Relaxed structures: Si2SSe3

In Si2SSe3, a fraction x of the Se atoms was replaced by Te. Every composition used one cell of 6 atoms with 3 of these sites, and the atoms and the lattice relaxed.

Si2SSe3 (Cm), relaxed in vdW-DF2 (VASP):
{"group": "Cm", "cell": {"a": 11.79, "b": 5.981, "c": 5.904, "beta": 119.73}, "sites": [["S", "2a", 0.1094, 0, 0.3067], ["Se", "2a", 0.1256, 0.5, 0.9143], ["Se", "2a", 0.3783, 0.5, 0.6559], ["Se", "2a", 0.3807, 0, 0.1041], ["Si", "4b", 0.0002, 0.2463, 0.001]]}

Si2SSe3 (Cm), relaxed in r2SCAN+rVV10 (our DFT code):
{"group": "Cm", "cell": {"a": 11.294, "b": 5.759, "c": 5.85, "beta": 120.96}, "sites": [["S", "2a", 0.3864, 0.5, 0.6866], ["Se", "2a", 0.1224, 0.5, 0.9002], ["Se", "2a", 0.1246, 0, 0.3464], ["Se", "2a", 0.3725, 0, 0.0855], ["Si", "4b", 0.4998, 0.2533, 0.9991]]}

Si2SSe3 (Cm), relaxed in LDA (CP2K):
{"group": "Cm", "cell": {"a": 10.848, "b": 5.737, "c": 5.841, "beta": 122.57}, "sites": [["S", "2a", 0.3814, 0.5, 0.6792], ["Se", "2a", 0.1255, 0.5, 0.8982], ["Se", "2a", 0.1302, 0, 0.3547], ["Se", "2a", 0.369, 0, 0.0873], ["Si", "4b", 0.4998, 0.2533, 0.9988]]}

Si2STeSe2 (Cm), relaxed in rVV10 (VASP):
{"group": "Cm", "cell": {"a": 11.419, "b": 5.953, "c": 5.982, "beta": 119.6}, "sites": [["S", "2a", 0.3879, 0.5, 0.6964], ["Se", "2a", 0.1146, 0.5, 0.8732], ["Se", "2a", 0.3698, 0, 0.0816], ["Si", "4b", 0.4984, 0.2499, 0.9932], ["Te", "2a", 0.1366, 0, 0.3794]]}

Si2STeSe2 (Cm), relaxed in vdW-DF2 (VASP):
{"group": "Cm", "cell": {"a": 12.03, "b": 6.096, "c": 6.117, "beta": 118.48}, "sites": [["S", "2a", 0.394, 0.5, 0.712], ["Se", "2a", 0.1081, 0.5, 0.8726], ["Se", "2a", 0.3741, 0, 0.0764], ["Si", "4b", 0.4986, 0.2498, 0.9946], ["Te", "2a", 0.1321, 0, 0.3666]]}

Si2STeSe2 (Cm), relaxed in LDA (our DFT code) (doubtful: it relaxed to a cell whose proportions differ from the given one's by over 8%):
{"group": "Cm", "cell": {"a": 10.74, "b": 5.824, "c": 6.189, "beta": 122.57}, "sites": [["S", "2a", 0.1164, 0, 0.3057], ["Se", "2a", 0.1399, 0.5, 0.9369], ["Se", "2a", 0.3754, 0, 0.1045], ["Si", "4b", 0.0014, 0.2501, 0.0064], ["Te", "2a", 0.3598, 0.5, 0.6232]]}

Si2STeSe2 (Cm), relaxed in r2SCAN+rVV10 (our DFT code):
{"group": "Cm", "cell": {"a": 11.447, "b": 5.868, "c": 6.081, "beta": 120.02}, "sites": [["S", "2a", 0.3901, 0.5, 0.7039], ["Se", "2a", 0.1132, 0.5, 0.8815], ["Se", "2a", 0.3708, 0, 0.0739], ["Si", "4b", 0.4985, 0.2495, 0.9943], ["Te", "2a", 0.1345, 0, 0.3692]]}

Si2STeSe2 (Cm), relaxed in HSE06+D3 (VASP):
{"group": "Cm", "cell": {"a": 12.211, "b": 5.878, "c": 5.961, "beta": 117.61}, "sites": [["S", "2a", 0.3966, 0.5, 0.7159], ["Se", "2a", 0.1031, 0.5, 0.8718], ["Se", "2a", 0.3794, 0, 0.0793], ["Si", "4b", 0.4986, 0.2491, 0.9957], ["Te", "2a", 0.1292, 0, 0.3584]]}

Si2STe2Se (Cm), relaxed in rVV10 (VASP):
{"group": "Cm", "cell": {"a": 11.766, "b": 6.074, "c": 6.002, "beta": 119.39}, "sites": [["S", "2a", 0.1122, 0, 0.2983], ["Se", "2a", 0.1293, 0.5, 0.9249], ["Si", "4b", 0.0039, 0.2458, 0.0046], ["Te", "2a", 0.3721, 0.5, 0.6178], ["Te", "2a", 0.3731, 0, 0.1329]]}

Si2STe2Se (Cm), relaxed in vdW-DF2 (VASP):
{"group": "Cm", "cell": {"a": 12.324, "b": 6.238, "c": 6.228, "beta": 119.02}, "sites": [["S", "2a", 0.1077, 0, 0.2812], ["Se", "2a", 0.1249, 0.5, 0.9328], ["Si", "4b", 0.0032, 0.2457, 0.0035], ["Te", "2a", 0.3764, 0.5, 0.6316], ["Te", "2a", 0.3789, 0, 0.1306]]}

Si2STe2Se (Cm), relaxed in r2SCAN+rVV10 (our DFT code):
{"group": "Cm", "cell": {"a": 11.744, "b": 5.998, "c": 6.153, "beta": 120.43}, "sites": [["S", "2a", 0.3884, 0.5, 0.7091], ["Se", "2a", 0.373, 0, 0.0687], ["Si", "4b", 0.4965, 0.254, 0.9963], ["Te", "2a", 0.1248, 0.5, 0.8751], ["Te", "2a", 0.1264, 0, 0.3714]]}

Si2STe2Se (Cm), relaxed in HSE06+D3 (VASP):
{"group": "Cm", "cell": {"a": 12.402, "b": 6.01, "c": 6.032, "beta": 117.7}, "sites": [["S", "2a", 0.395, 0.5, 0.7225], ["Se", "2a", 0.3796, 0, 0.0693], ["Si", "4b", 0.4971, 0.2537, 0.9973], ["Te", "2a", 0.1176, 0.5, 0.8687], ["Te", "2a", 0.1193, 0, 0.3618]]}

Si2STe2Se (Cm), relaxed in LDA (CP2K):
{"group": "Cm", "cell": {"a": 11.339, "b": 5.951, "c": 6.032, "beta": 120.83}, "sites": [["S", "2a", 0.3865, 0.5, 0.7], ["Se", "2a", 0.3696, 0, 0.0748], ["Si", "4b", 0.496, 0.2539, 0.9957], ["Te", "2a", 0.1275, 0.5, 0.8701], ["Te", "2a", 0.13, 0, 0.3805]]}

Si2STe3 (Cm), relaxed in rVV10 (VASP):
{"group": "Cm", "cell": {"a": 11.726, "b": 6.239, "c": 6.335, "beta": 121.5}, "sites": [["S", "2a", 0.3927, 0.5, 0.7025], ["Si", "4b", 0.4981, 0.2596, 0.9922], ["Te", "2a", 0.1278, 0.5, 0.8785], ["Te", "2a", 0.1307, 0, 0.3706], ["Te", "2a", 0.3583, 0, 0.081]]}

Si2STe3 (Cm), relaxed in vdW-DF2 (VASP):
{"group": "Cm", "cell": {"a": 12.462, "b": 6.402, "c": 6.396, "beta": 118.8}, "sites": [["S", "2a", 0.0979, 0, 0.2793], ["Si", "4b", 0.0014, 0.2404, 0.0056], ["Te", "2a", 0.1374, 0.5, 0.9253], ["Te", "2a", 0.3772, 0.5, 0.6434], ["Te", "2a", 0.379, 0, 0.124]]}

Si2STe3 (Cm), relaxed in LDA (our DFT code):
{"group": "Cm", "cell": {"a": 11.168, "b": 6.088, "c": 6.521, "beta": 125.62}, "sites": [["S", "2a", 0.1204, 0, 0.3024], ["Si", "4b", 0.0018, 0.2414, 0.0076], ["Te", "2a", 0.1453, 0.5, 0.926], ["Te", "2a", 0.3561, 0.5, 0.6282], ["Te", "2a", 0.3689, 0, 0.1113]]}

Si2STe3 (Cm), relaxed in r2SCAN+rVV10 (our DFT code):
{"group": "Cm", "cell": {"a": 11.694, "b": 6.171, "c": 6.502, "beta": 122.68}, "sites": [["S", "2a", 0.3926, 0.5, 0.7106], ["Si", "4b", 0.4984, 0.2597, 0.9937], ["Te", "2a", 0.1248, 0.5, 0.8861], ["Te", "2a", 0.1314, 0, 0.3598], ["Te", "2a", 0.36, 0, 0.073]]}

Si2STe3 (Cm), relaxed in HSE06+D3 (VASP):
{"group": "Cm", "cell": {"a": 12.3, "b": 6.166, "c": 6.305, "beta": 118.24}, "sites": [["S", "2a", 0.4042, 0.5, 0.7242], ["Si", "4b", 0.4988, 0.2593, 0.9957], ["Te", "2a", 0.1197, 0.5, 0.8813], ["Te", "2a", 0.1203, 0, 0.3485], ["Te", "2a", 0.3639, 0, 0.0715]]}
